Relaxed structures: Ni3Al

In Ni3Al, every Ni atom was replaced by Fe, Co, Pd or Pt. Each began in the structure of Ni3Al, and the atoms and the lattice relaxed within its symmetry.

Fe3Al (Pm-3m), spin-polarized, relaxed in PBEsol (VASP):
{"group": "Pm-3m", "cell": {"a": 3.6}, "sites": [["Al", "1b", 0.5, 0.5, 0.5], ["Fe", "3d", 0, 0, 0.5]]}

Fe3Al (started in Pm-3m), spin-polarized, relaxed in LDA (our DFT code):
{"group": "P4/mmm", "cell": {"a": 3.544, "c": 3.553}, "sites": [["Al", "1c", 0.5, 0.5, 0], ["Fe", "1a", 0, 0, 0], ["Fe", "2e", 0, 0.5, 0.5]]}

Co3Al (P4/mmm), spin-polarized, relaxed in PBEsol (VASP):
{"group": "P4/mmm", "cell": {"a": 3.929, "c": 2.834}, "sites": [["Al", "1c", 0.5, 0.5, 0], ["Co", "1a", 0, 0, 0], ["Co", "2e", 0, 0.5, 0.5]]}

Co3Al (started in P4/mmm), spin-polarized, relaxed in LDA (our DFT code):
{"group": "Cmmm", "cell": {"a": 5.559, "b": 5.569, "c": 2.717}, "sites": [["Al", "2b", 0, 0.5, 0], ["Co", "2a", 0, 0, 0], ["Co", "4f", 0.25, 0.25, 0.5]]}

Co3Al (P4/mmm), spin-polarized, relaxed in r2SCAN (our DFT code):
{"group": "P4/mmm", "cell": {"a": 3.987, "c": 2.856}, "sites": [["Al", "1c", 0.5, 0.5, 0], ["Co", "1a", 0, 0, 0], ["Co", "2e", 0, 0.5, 0.5]]}

Pd3Al (Cmmm), unstable to distortion according to a learned potential, relaxed in PBEsol (VASP):
{"group": "Cmmm", "cell": {"a": 5.501, "b": 7.114, "c": 2.928}, "sites": [["Al", "2b", 0, 0.5, 0], ["Pd", "2a", 0, 0, 0], ["Pd", "4f", 0.25, 0.25, 0.5]]}

Pd3Al (Cmmm), unstable to distortion according to a learned potential, relaxed in LDA (our DFT code):
{"group": "Cmmm", "cell": {"a": 5.447, "b": 7.062, "c": 2.902}, "sites": [["Al", "2b", 0, 0.5, 0], ["Pd", "2a", 0, 0, 0], ["Pd", "4f", 0.25, 0.25, 0.5]]}

Pd3Al (Cmmm), unstable to distortion according to a learned potential, relaxed in r2SCAN (our DFT code):
{"group": "Cmmm", "cell": {"a": 5.535, "b": 7.136, "c": 2.952}, "sites": [["Al", "2b", 0, 0.5, 0], ["Pd", "2a", 0, 0, 0], ["Pd", "4f", 0.25, 0.25, 0.5]]}

Pt3Al (Cmmm), unstable to distortion according to a learned potential, relaxed in PBEsol (VASP):
{"group": "Cmmm", "cell": {"a": 5.449, "b": 7.375, "c": 2.928}, "sites": [["Al", "2b", 0, 0.5, 0], ["Pt", "2a", 0, 0, 0], ["Pt", "4f", 0.25, 0.25, 0.5]]}

Pt3Al (Cmmm), unstable to distortion according to a learned potential, relaxed in LDA (our DFT code):
{"group": "Cmmm", "cell": {"a": 5.412, "b": 7.329, "c": 2.911}, "sites": [["Al", "2b", 0, 0.5, 0], ["Pt", "2a", 0, 0, 0], ["Pt", "4f", 0.25, 0.25, 0.5]]}

Pt3Al (Cmmm), unstable to distortion according to a learned potential, relaxed in r2SCAN (our DFT code):
{"group": "Cmmm", "cell": {"a": 5.465, "b": 7.379, "c": 2.956}, "sites": [["Al", "2b", 0, 0.5, 0], ["Pt", "2a", 0, 0, 0], ["Pt", "4f", 0.25, 0.25, 0.5]]}

Pd3Al (Cmmm), held on the lattice of Ni3Al, relaxed in PBEsol (VASP) (doubtful):
{"group": "Cmmm", "cell": {"a": 5.112, "b": 6.375, "c": 2.689}, "sites": [["Al", "2b", 0, 0.5, 0], ["Pd", "2a", 0, 0, 0], ["Pd", "4f", 0.25, 0.25, 0.5]]}

Pd3Al (Cmmm), held on the lattice of Ni3Al, relaxed in LDA (our DFT code):
{"group": "Cmmm", "cell": {"a": 5.043, "b": 6.343, "c": 2.652}, "sites": [["Al", "2b", 0, 0.5, 0], ["Pd", "2a", 0, 0, 0], ["Pd", "4f", 0.25, 0.25, 0.5]]}

Pd3Al (Cmmm), held on the lattice of Ni3Al, relaxed in r2SCAN (our DFT code):
{"group": "Cmmm", "cell": {"a": 5.132, "b": 6.351, "c": 2.7}, "sites": [["Al", "2b", 0, 0.5, 0], ["Pd", "2a", 0, 0, 0], ["Pd", "4f", 0.25, 0.25, 0.5]]}
